Relaxed structures: HfSnO4

Hydrostatic pressure was applied to HfSnO4. The atoms and the lattice relaxed at each pressure.

HfSnO4 (Cmmm), at 2.5 GPa, relaxed in PBEsol (VASP):
{"group": "Cmmm", "cell": {"a": 6.741, "b": 6.794, "c": 3.187}, "sites": [["Hf", "2b", 0, 0.5, 0], ["O", "4h", 0.1943, 0.5, 0.5], ["O", "4i", 0, 0.1953, 0], ["Sn", "2d", 0, 0, 0.5]]}

HfSnO4 (Cmmm), at 5 GPa, relaxed in PBEsol (VASP):
{"group": "Cmmm", "cell": {"a": 6.71, "b": 6.764, "c": 3.18}, "sites": [["Hf", "2b", 0, 0.5, 0], ["O", "4h", 0.1946, 0.5, 0.5], ["O", "4i", 0, 0.1954, 0], ["Sn", "2d", 0, 0, 0.5]]}

HfSnO4 (Cmmm), at 7.5 GPa, relaxed in PBEsol (VASP):
{"group": "Cmmm", "cell": {"a": 6.681, "b": 6.737, "c": 3.173}, "sites": [["Hf", "2b", 0, 0.5, 0], ["O", "4h", 0.1948, 0.5, 0.5], ["O", "4i", 0, 0.1954, 0], ["Sn", "2d", 0, 0, 0.5]]}
